Relaxed structures: Nb2Sn

One point defect at a time was put into Nb2Sn: Nb vacancy; Sn vacancy. The perfect cell has 27 atoms. Its lattice was held, and the atoms relaxed.

A neutral Nb vacancy in Nb2Sn (I4/mmm), 27-atom cell, relaxed in r2SCAN:
{"group": "I4mm", "cell": {"a": 10.652, "c": 9.109}, "sites": [["Nb", "2a", 0, 0, 0.6579], ["Nb", "8c", 0.1654, 0.1654, 0.5085], ["Nb", "8c", 0.1657, 0.1657, 0.1593], ["Nb", "8d", 0, 0.3304, 0.6608], ["Nb", "8d", 0, 0.333, 0.0054], ["Sn", "2a", 0, 0, 0.327], ["Sn", "8c", 0.1682, 0.1682, 0.836], ["Sn", "8d", 0, 0.3335, 0.3317]]}

A neutral Nb vacancy in Nb2Sn (I4/mmm), 27-atom cell, relaxed in PBEsol:
{"group": "I4mm", "cell": {"a": 10.547, "c": 9.074}, "sites": [["Nb", "2a", 0, 0, 0.6551], ["Nb", "8c", 0.1657, 0.1657, 0.5088], ["Nb", "8c", 0.1661, 0.1661, 0.1591], ["Nb", "8d", 0, 0.3305, 0.6598], ["Nb", "8d", 0, 0.3333, 0.0066], ["Sn", "2a", 0, 0, 0.3269], ["Sn", "8c", 0.167, 0.167, 0.8364], ["Sn", "8d", 0, 0.3334, 0.3318]]}

A neutral Sn vacancy in Nb2Sn (I4/mmm), 27-atom cell, relaxed in r2SCAN:
{"group": "I4/mmm", "cell": {"a": 10.652, "c": 9.109}, "sites": [["Nb", "4e", 0, 0, 0.3394], ["Nb", "16m", 0.1673, 0.1673, 0.182], ["Nb", "16n", 0, 0.3337, 0.3291], ["Sn", "8h", 0.1699, 0.1699, 0.5], ["Sn", "8i", 0, 0.3236, 0]]}

A neutral Sn vacancy in Nb2Sn (I4/mmm), 27-atom cell, relaxed in PBEsol:
{"group": "I4/mmm", "cell": {"a": 10.547, "c": 9.074}, "sites": [["Nb", "4e", 0, 0, 0.3382], ["Nb", "16m", 0.1667, 0.1667, 0.182], ["Nb", "16n", 0, 0.3337, 0.3281], ["Sn", "8h", 0.1702, 0.1702, 0.5], ["Sn", "8i", 0, 0.3244, 0]]}
